Relaxed structures: GeSb2Te4

Films of GeSb2Te4 with (10-11) faces were cut to different thicknesses. Each has the bulk's composition, and bare surfaces. Indices refer to the conventional cell of the ordered crystal (R-3m). The in-plane lattice was held at the bulk's, and all atoms relaxed.

GeSb2Te4 (R-3m), relaxed in PBE (Quantum ESPRESSO):
{"group": "R-3m", "cell": {"a": 4.324, "c": 39.371}, "sites": [["Ge", "3a", 0, 0, 0], ["Sb", "6c", 0, 0, 0.1411], ["Te", "6c", 0, 0, 0.2917], ["Te", "6c", 0, 0, 0.43]]}

The (10-11) surface of GeSb2Te4 (R-3m), 3.7 Å film, relaxed in PBE (Quantum ESPRESSO):
7
Lattice="13.3676 -0.0012 0 -0.6987 4.2662 0 0 0 16.2062" pbc="T T F"
Te 7.985 3.498 6.136
Sb 6.543 1.071 7.005
Te 10.523 3.914 7.565
Ge 12.669 2.075 8.103
Te 1.448 0.237 8.641
Sb 5.428 3.079 9.201
Te 3.986 0.653 10.071

The (10-11) surface of GeSb2Te4 (R-3m), 11.2 Å film, relaxed in PBE (Quantum ESPRESSO):
21
Lattice="13.3676 -0.0012 0 -0.6987 4.2662 0 0 0 23.6619" pbc="T T F"
Te 8.141 3.523 6.066
Te 0.458 0.075 6.81
Sb 7.237 1.185 7.445
Ge 12.646 2.071 8.289
Sb 4.652 2.952 8.72
Te 10.37 3.889 9.151
Te 3.267 0.535 9.589
Te 8.756 1.434 10.031
Te 0.645 2.296 10.638
Sb 6.272 3.217 11.167
Ge 11.971 4.151 11.831
Sb 5 0.819 12.495
Te 10.627 1.74 13.024
Te 2.516 2.602 13.631
Te 8.005 3.501 14.073
Te 0.902 0.148 14.511
Sb 6.621 1.084 14.942
Ge 11.994 1.964 15.373
Sb 4.035 2.851 16.217
Te 10.815 3.961 16.852
Te 3.132 0.513 17.596
